Relaxed structures: TaW3

In TaW3, every W atom was replaced by Al or Mo. Each began in the structure of TaW3, and the atoms and the lattice relaxed within its symmetry.

TaW3 (Cmmm), relaxed in PBE (GPAW):
{"group": "Cmmm", "cell": {"a": 3.207, "b": 4.555, "c": 9.068}, "sites": [["Ta", "2c", 0, 0.5, 0.5], ["W", "2b", 0, 0.5, 0], ["W", "4k", 0, 0, 0.2448]]}

TaW3 (Cmmm), relaxed in r2SCAN (our DFT code):
{"group": "Cmmm", "cell": {"a": 3.192, "b": 4.534, "c": 9.028}, "sites": [["Ta", "2c", 0, 0.5, 0.5], ["W", "2b", 0, 0.5, 0], ["W", "4k", 0, 0, 0.2448]]}

TaAl3 (P4/mmm), relaxed in PBE (GPAW):
{"group": "P4/mmm", "cell": {"a": 2.808, "c": 8.537}, "sites": [["Al", "1c", 0.5, 0.5, 0], ["Al", "2g", 0, 0, 0.2539], ["Ta", "1d", 0.5, 0.5, 0.5]]}

TaAl3 (Cmmm), held on the lattice of TaW3, relaxed in PBE (GPAW):
{"group": "Cmmm", "cell": {"a": 3.207, "b": 4.555, "c": 9.068}, "sites": [["Al", "2b", 0, 0.5, 0], ["Al", "4k", 0, 0, 0.2529], ["Ta", "2c", 0, 0.5, 0.5]]}

TaAl3 (Cmmm), held on the lattice of TaW3, relaxed in r2SCAN (our DFT code):
{"group": "Cmmm", "cell": {"a": 3.193, "b": 4.534, "c": 9.027}, "sites": [["Al", "2b", 0, 0.5, 0], ["Al", "4k", 0, 0, 0.2524], ["Ta", "2c", 0, 0.5, 0.5]]}
